Relaxed structures: GaAl2AsSb2

One point defect at a time was put into GaAl2AsSb2: Sb-on-As antisite; Sb vacancy; Ga-on-Sb antisite. The perfect cell has 30 atoms. Its lattice was held, and the atoms relaxed.

A neutral Sb-on-As antisite in GaAl2AsSb2 (Cm), 30-atom cell, relaxed in r2SCAN (VASP):
30
Lattice="6.3821 -6.37 2.998 6.3821 6.37 2.998 -8.5095 0 5.9961" pbc="T T T"
As 0.018 0 1.514
Ga -2.101 0 2.872
Ga 2.132 0 2.87
Al 6.402 -4.394 3.053
Al 6.402 4.394 3.053
Sb 6.397 -2.12 4.442
Sb 6.397 2.12 4.442
Sb -2.127 -2.075 4.495
Sb 2.092 -2.112 4.468
Sb -2.127 2.075 4.495
Sb 2.092 2.112 4.468
Al 4.254 -2.122 5.975
Al 4.254 2.122 5.975
Al -4.248 -2.014 6.086
Al -0.004 -1.995 6.077
Al 8.484 -1.999 6.069
Al -4.248 2.014 6.086
Al -0.004 1.995 6.077
Al 8.484 1.999 6.069
Sb 0.031 -4.257 7.498
As -4.271 0 7.499
As -0.049 0 7.517
Sb 4.258 0 7.513
As 8.555 0 7.502
Sb 0.031 4.257 7.498
Ga -2.168 0 8.859
Ga 2.012 0 8.938
Ga 6.511 0 8.927
Sb 2.114 -2.108 10.522
Sb 2.114 2.108 10.522

A neutral Sb-on-As antisite in GaAl2AsSb2 (Cm), 30-atom cell, relaxed in PBEsol (VASP):
30
Lattice="6.3701 -6.3579 2.9914 6.3701 6.3579 2.9914 -8.4935 0 5.9827" pbc="T T T"
As 0.018 0 1.523
Ga -2.095 0 2.871
Ga 2.129 0 2.866
Al 6.392 -4.388 3.046
Al 6.392 4.388 3.046
Sb 6.387 -2.113 4.425
Sb 6.387 2.113 4.425
Sb -2.122 -2.071 4.483
Sb 2.088 -2.105 4.456
Sb -2.122 2.071 4.483
Sb 2.088 2.105 4.456
Al 4.248 -2.116 5.96
Al 4.248 2.116 5.96
Al -4.24 -2.013 6.071
Al -0.003 -1.991 6.064
Al 8.466 -1.995 6.055
Al -4.24 2.013 6.071
Al -0.003 1.991 6.064
Al 8.466 1.995 6.055
Sb 0.03 -4.251 7.476
As -4.267 0 7.486
As -0.05 0 7.509
Sb 4.249 0 7.503
As 8.544 0 7.493
Sb 0.03 4.251 7.476
Ga -2.169 0 8.834
Ga 2.007 0 8.92
Ga 6.501 0 8.903
Sb 2.111 -2.102 10.498
Sb 2.111 2.102 10.498

A neutral Sb vacancy in GaAl2AsSb2 (Cm), 30-atom cell, spin-polarized, relaxed in r2SCAN (VASP):
29
Lattice="6.3821 -6.37 2.998 6.3821 6.37 2.998 -8.5095 0 5.9961" pbc="T T T"
As -0.076 -0.004 1.491
Ga -2.152 0.045 2.896
Ga 2.055 0.02 2.885
Al 5.72 4.411 3.019
Al 6.38 -4.323 3.117
Sb -2.21 -2.096 4.494
Sb 2.191 -2.083 4.499
Sb -2.064 2.176 4.501
Sb 2.143 2.173 4.462
Sb 6.337 2.163 4.456
Sb 6.723 -2.077 4.554
Al -4.256 1.667 5.825
Al -0.006 -1.958 6.043
Al 9.163 -1.957 6.018
Al 4.424 -1.946 6.018
Al -4.412 -2.018 6.059
Al 4.242 1.969 6.078
Al 8.492 2.031 6.055
Al 0.036 2.071 6.123
Sb -0.043 -4.265 7.44
As 0.027 0.02 7.505
As 4.277 -0.015 7.525
As 8.547 -0.004 7.476
As -4.269 -0.022 7.563
Sb -0.315 4.294 7.584
Ga 6.401 -0.086 8.841
Ga -2.065 0.001 8.902
Ga 2.143 -0.167 8.98
Sb 2.13 2.083 10.498

A neutral Sb vacancy in GaAl2AsSb2 (Cm), 30-atom cell, spin-polarized, relaxed in PBEsol (VASP) (doubtful):
29
Lattice="6.3701 -6.3579 2.9914 6.3701 6.3579 2.9914 -8.4935 0 5.9827" pbc="T T T"
As -0.081 -0.013 1.474
Ga -2.155 0.05 2.873
Ga 2.054 0.01 2.869
Al 5.678 4.429 2.938
Al 6.361 -4.304 3.111
Sb 2.135 2.171 4.432
Sb 6.305 2.181 4.417
Sb -2.213 -2.087 4.47
Sb 2.191 -2.077 4.497
Sb 6.714 -2.061 4.543
Sb -2.045 2.161 4.498
Al -4.249 1.722 5.84
Al -4.407 -2.008 6.039
Al -0.012 -1.949 6.032
Al 4.428 -1.941 6.019
Al 9.134 -1.943 5.968
Al 8.47 2.05 6.02
Al 0.055 2.049 6.131
Al 4.225 1.96 6.063
Sb -0.048 -4.259 7.416
As 8.524 0.003 7.441
As 0.076 -0.003 7.542
As 4.254 -0.02 7.543
As -4.257 -0.016 7.552
Sb -0.323 4.285 7.569
Ga 6.394 -0.088 8.814
Ga -2.056 0.01 8.869
Ga 2.173 -0.285 9.085
Sb 2.129 2.068 10.459

A neutral Ga-on-Sb antisite in GaAl2AsSb2 (Cm), 30-atom cell, relaxed in r2SCAN (VASP):
30
Lattice="6.3821 -6.37 2.998 6.3821 6.37 2.998 -8.5095 0 5.9961" pbc="T T T"
As -0.019 0.023 1.523
Ga -2.133 0.032 2.892
Ga 2.135 0.003 2.872
Al 6.389 -4.363 3.051
Al 6.146 4.392 3.114
Sb -2.169 -2.099 4.485
Sb 2.156 -2.099 4.487
Sb 6.547 -2.1 4.485
Sb -2.144 2.13 4.485
Sb 2.135 2.119 4.49
Sb 6.366 2.104 4.473
Al -4.329 -2.015 6.075
Al -0.008 -1.988 6.071
Al 4.336 -1.983 6.054
Al 8.75 -1.979 6.106
Al -0.026 2.016 6.065
Al 4.256 1.985 6.08
Al 8.526 2.006 6.057
Al -4.258 2.053 6.127
Sb 0.022 -4.273 7.473
As -4.261 -0.012 7.497
As 0.015 0.019 7.494
As 4.258 -0.001 7.503
As 8.518 0.013 7.521
Sb -0.153 4.274 7.5
Ga -2.111 -0.006 8.844
Ga 2.133 -0.155 8.927
Ga 6.364 -0.008 8.858
Ga 2.124 -2.154 10.325
Sb 2.127 2.067 10.448

A neutral Ga-on-Sb antisite in GaAl2AsSb2 (Cm), 30-atom cell, relaxed in PBEsol (VASP):
30
Lattice="6.3701 -6.3579 2.9914 6.3701 6.3579 2.9914 -8.4935 0 5.9827" pbc="T T T"
As -0.017 0.021 1.527
Ga -2.129 0.032 2.883
Ga 2.131 0.002 2.868
Al 6.378 -4.35 3.048
Al 6.111 4.386 3.095
Sb -2.165 -2.094 4.47
Sb 2.152 -2.093 4.476
Sb 6.546 -2.093 4.481
Sb -2.144 2.126 4.472
Sb 2.129 2.117 4.473
Sb 6.357 2.101 4.453
Al 4.332 -1.977 6.037
Al 8.509 2.002 6.044
Al -4.325 -2.017 6.055
Al -0.009 -1.983 6.06
Al 8.758 -1.972 6.084
Al -4.248 2.04 6.12
Al -0.026 2.02 6.051
Al 4.25 1.982 6.06
Sb 0.025 -4.267 7.457
As -4.251 -0.021 7.492
As 0.018 0.024 7.487
As 4.245 0.001 7.497
As 8.498 0.012 7.514
Sb -0.163 4.271 7.488
Ga -2.106 -0.011 8.827
Ga 6.351 -0.01 8.84
Ga 2.129 -0.155 8.906
Ga 2.117 -2.151 10.292
Sb 2.125 2.056 10.42
